Relaxed structures: Ti2NbVO8

Biaxial strain was applied to Ti2NbVO8 in the (001) plane. Positive strain is tensile. Indices refer to the conventional cell of the ordered crystal (P2/m). The atoms and the rest of the lattice relaxed, so that the only stress is the imposed one.

Ti2NbVO8 (P2/m), spin-polarized, relaxed in r2SCAN (VASP):
{"group": "P2/m", "cell": {"a": 4.633, "b": 3.007, "c": 9.321, "beta": 90.78}, "sites": [["Nb", "1c", 0, 0, 0.5], ["O", "2m", 0.3002, 0, 0.6538], ["O", "2m", 0.3048, 0, 0.1547], ["O", "2n", 0.1989, 0.5, 0.4038], ["O", "2n", 0.2021, 0.5, 0.9034], ["Ti", "2n", 0.4876, 0.5, 0.768], ["V", "1a", 0, 0, 0]]}

Ti2NbVO8 (P2/m), +0.5% biaxial strain in the (001) plane, spin-polarized, relaxed in r2SCAN (VASP):
{"group": "P2/m", "cell": {"a": 4.664, "b": 3.009, "c": 9.276, "beta": 90.79}, "sites": [["Nb", "1c", 0, 0, 0.5], ["O", "2m", 0.3022, 0, 0.6528], ["O", "2m", 0.3073, 0, 0.1535], ["O", "2n", 0.1962, 0.5, 0.4026], ["O", "2n", 0.2002, 0.5, 0.9024], ["Ti", "2n", 0.4872, 0.5, 0.7681], ["V", "1a", 0, 0, 0]]}

Ti2NbVO8 (P2/m), +0.5% biaxial strain in the (001) plane, spin-polarized, relaxed in PBEsol (VASP):
{"group": "P2/m", "cell": {"a": 4.644, "b": 2.982, "c": 9.253, "beta": 90.86}, "sites": [["Nb", "1c", 0, 0, 0.5], ["O", "2m", 0.3025, 0, 0.6539], ["O", "2m", 0.3057, 0, 0.1512], ["O", "2n", 0.1971, 0.5, 0.9036], ["O", "2n", 0.1983, 0.5, 0.4015], ["Ti", "2n", 0.4892, 0.5, 0.7669], ["V", "1a", 0, 0, 0]]}

Ti2NbVO8 (P2/m), +1% biaxial strain in the (001) plane, spin-polarized, relaxed in r2SCAN (VASP):
{"group": "P2/m", "cell": {"a": 4.687, "b": 3.024, "c": 9.218, "beta": 90.78}, "sites": [["Nb", "1c", 0, 0, 0.5], ["O", "2m", 0.3041, 0, 0.652], ["O", "2m", 0.3096, 0, 0.1525], ["O", "2n", 0.1935, 0.5, 0.4016], ["O", "2n", 0.1985, 0.5, 0.9016], ["Ti", "2n", 0.4871, 0.5, 0.7682], ["V", "1a", 0, 0, 0]]}

Ti2NbVO8 (P2/m), +1% biaxial strain in the (001) plane, spin-polarized, relaxed in PBEsol (VASP):
{"group": "P2/m", "cell": {"a": 4.667, "b": 2.997, "c": 9.197, "beta": 90.86}, "sites": [["Nb", "1c", 0, 0, 0.5], ["O", "2m", 0.3045, 0, 0.6529], ["O", "2m", 0.3083, 0, 0.1502], ["O", "2n", 0.1951, 0.5, 0.4006], ["O", "2n", 0.1951, 0.5, 0.9026], ["Ti", "2n", 0.4891, 0.5, 0.7672], ["V", "1a", 0, 0, 0]]}

Ti2NbVO8 (P2/m), +1.5% biaxial strain in the (001) plane, spin-polarized, relaxed in r2SCAN (VASP):
{"group": "P2/m", "cell": {"a": 4.71, "b": 3.039, "c": 9.162, "beta": 90.77}, "sites": [["Nb", "1c", 0, 0, 0.5], ["O", "2m", 0.3053, 0, 0.6515], ["O", "2m", 0.3114, 0, 0.1516], ["O", "2n", 0.1914, 0.5, 0.4008], ["O", "2n", 0.1973, 0.5, 0.901], ["Ti", "2n", 0.4871, 0.5, 0.7684], ["V", "1a", 0, 0, 0]]}

Ti2NbVO8 (P2/m), +1.5% biaxial strain in the (001) plane, spin-polarized, relaxed in PBEsol (VASP):
{"group": "P2/m", "cell": {"a": 4.691, "b": 3.012, "c": 9.141, "beta": 90.85}, "sites": [["Nb", "1c", 0, 0, 0.5], ["O", "2m", 0.3061, 0, 0.6522], ["O", "2m", 0.3103, 0, 0.1495], ["O", "2n", 0.1925, 0.5, 0.3998], ["O", "2n", 0.1937, 0.5, 0.902], ["Ti", "2n", 0.4891, 0.5, 0.7674], ["V", "1a", 0, 0, 0]]}

Ti2NbVO8 (P2/m), +1.5% biaxial strain in the (001) plane, other dimensions held, spin-polarized, relaxed in PBEsol (VASP):
{"group": "P2/m", "cell": {"a": 4.691, "b": 3.012, "c": 9.307, "beta": 90.87}, "sites": [["Nb", "1c", 0, 0, 0.5], ["O", "2m", 0.3019, 0, 0.6539], ["O", "2m", 0.3096, 0, 0.1512], ["O", "2n", 0.1951, 0.5, 0.4026], ["O", "2n", 0.1959, 0.5, 0.9033], ["Ti", "2n", 0.4866, 0.5, 0.7679], ["V", "1a", 0, 0, 0]]}
